Relaxed structures: K2MgH4Cr2O10

In K2MgH4Cr2O10, one Cr atom in 6 was replaced by V, Ta or W. All runs used one cell of 57 atoms, in which the atoms and the lattice relaxed.

K2MgH4Cr2O10 (P-1), relaxed in HSE06:
{"group": "P-1", "cell": {"a": 5.682, "b": 6.471, "c": 7.631, "alpha": 111.69, "beta": 94.86, "gamma": 110.04}, "sites": [["Cr", "2i", 0.332, 0.6567, 0.7656], ["H", "2i", 0.0749, 0.1392, 0.7039], ["H", "2i", 0.1082, 0.1379, 0.388], ["K", "2i", 0.34, 0.7071, 0.2416], ["Mg", "1a", 0, 0, 0], ["O", "2i", 0.0424, 0.989, 0.2673], ["O", "2i", 0.1247, 0.7136, 0.8939], ["O", "2i", 0.2255, 0.3628, 0.6361], ["O", "2i", 0.3662, 0.7933, 0.6281], ["O", "2i", 0.3891, 0.2548, 0.0873]]}

K2MgH4Cr2O10 (P-1), relaxed in r2SCAN:
{"group": "P-1", "cell": {"a": 5.648, "b": 6.417, "c": 7.515, "alpha": 110.79, "beta": 95.24, "gamma": 109.9}, "sites": [["Cr", "2i", 0.3301, 0.6607, 0.7644], ["H", "2i", 0.0739, 0.1403, 0.6995], ["H", "2i", 0.1109, 0.1376, 0.3897], ["K", "2i", 0.3414, 0.7041, 0.2399], ["Mg", "1a", 0, 0, 0], ["O", "2i", 0.0464, 0.9868, 0.2696], ["O", "2i", 0.1163, 0.7103, 0.8929], ["O", "2i", 0.2279, 0.3659, 0.6304], ["O", "2i", 0.3646, 0.8061, 0.6267], ["O", "2i", 0.389, 0.2509, 0.0831]]}

Ta substituting for Cr in K2MgH4Cr2O10 (P-1), 1 in 6, spin-polarized, relaxed in r2SCAN:
57
Lattice="2.8847 -2.9797 -6.8324 -4.9753 3.0903 -6.8812 9.1513 6.0818 -0.0656" pbc="T T T"
O -0.456 1.297 -13.188
Cr 0.812 1.439 -12.127
K 3.837 3.688 -12.123
O 7.143 5.24 -11.899
H 6.74 4.369 -11.702
O 0.882 0.156 -11.166
O 0.574 2.812 -11.231
H 7.145 5.737 -11.035
H 0.676 3.449 -9.568
O 3.436 3.032 -9.52
H 6.266 3.455 -9.523
O 7.202 6.322 -9.537
O 3.65 0.359 -9.369
H 0.945 4.872 -8.964
H 6.683 4.881 -9.009
O 0.556 3.989 -8.757
O 6.246 4.029 -8.731
K 0.518 -0.468 -8.492
Ta -2.218 1.769 -8.519
Cr 3.477 1.769 -8.528
K 3.871 5.565 -8.531
O 2.079 1.698 -7.648
O 7.716 1.737 -7.604
O 5.391 7.642 -7.64
O 4.761 1.884 -7.485
O -0.819 1.845 -7.358
Mg 0.703 3.098 -6.86
Mg 6.357 3.147 -6.884
Mg 4.154 9.099 -6.899
O 2.301 4.361 -6.34
O 7.96 4.392 -6.282
O -0.663 4.563 -6.154
O 1.51 -1.589 -6.094
O 4.995 4.536 -6.143
K 3.142 0.584 -5.387
Cr 3.582 4.419 -5.283
Cr 9.265 4.446 -5.263
K 6.577 6.644 -5.231
O 0.864 2.203 -5.016
O 6.456 2.186 -5.041
H 6.021 1.329 -4.838
H 0.414 1.356 -4.813
O 3.613 3.107 -4.36
O 3.405 5.766 -4.353
O 0 -0.253 -4.293
O 9.269 3.163 -4.3
H 0.848 2.724 -4.185
H 6.385 2.724 -4.224
O 2.704 0.282 -2.767
H -0.087 0.371 -2.671
O 6.263 6.037 -2.611
O 6.338 3.356 -2.535
H 0.356 1.746 -2.042
O -0.042 0.872 -1.826
K 3.303 2.69 -1.681
Cr 6.235 4.75 -1.651
O 7.508 4.794 -0.601
